LiLaSn2O6 (I-42m)

LiLaSn2O6 was built from NaLaSn2O6 (I-42m; itself made from SrTiO3 by substitution) by replacing Na by Li.

The geometry is from PBE (VASP, 520 eV cutoff) under symmetry constraints. Single-point runs followed with the hybrid HSE06@PBE (GPAW). Values from the machine-learned potential SevenNet-0 follow a separate relaxation.

Computing times, on virtual CPUs of a shared server
Method | k-points | One run
PBE (VASP) | 6×6×6 | not given
HSE06@PBE (GPAW) | 3×3×3 | 3.7 min on 2 CPUs
SevenNet-0 | n/a | under 1 s on 1 CPU
One run is the wall time to compute the 10-atom cell from scratch, at fixed geometry with those k-points, plus any analysis of its bands, orbitals and charges, which differs between methods.

A machine-learned potential finds that this structure, once disturbed, distorts and gains at least 49 meV per atom.

{"space_group": "I-42m (No. 121)", "abc_angstrom": [5.642, 5.642, 8.213], "angles": [90, 90, 90], "sites": [["O", "8i", 0.3228, 0.3228, 0.252], ["O", "4c", 0, 0.5, 0], ["Li", "2b", 0, 0, 0.5], ["Sn", "4d", 0, 0.5, 0.25], ["La", "2a", 0, 0, 0]]}

Li has 8 O at 2.51 to 2.82 Å; La has 8 O at 2.48 to 2.82 Å; Sn has 6 O at 2.05 to 2.08 Å.

Method | Band gap (eV) | Formation energy (eV/atom) | Volume per atom (Å³) | Harmonic-mean electron mass (m_e)
PBE | 1.90 | −2.064 | 13.07 | 0.303
HSE06@PBE | 3.45 | n/a | n/a | n/a
SevenNet-0 | n/a | −2.094 | 13.06 | n/a

In PBE the gap is direct; the valence edge is mainly O p; the conduction edge is mainly Sn s, O p and O s. mBJ in the program VASP has no result, as it failed a test of convergence.

At 0 K, SevenNet-0 finds it unstable, with imaginary vibration at the zone centre (down to 179i cm⁻¹).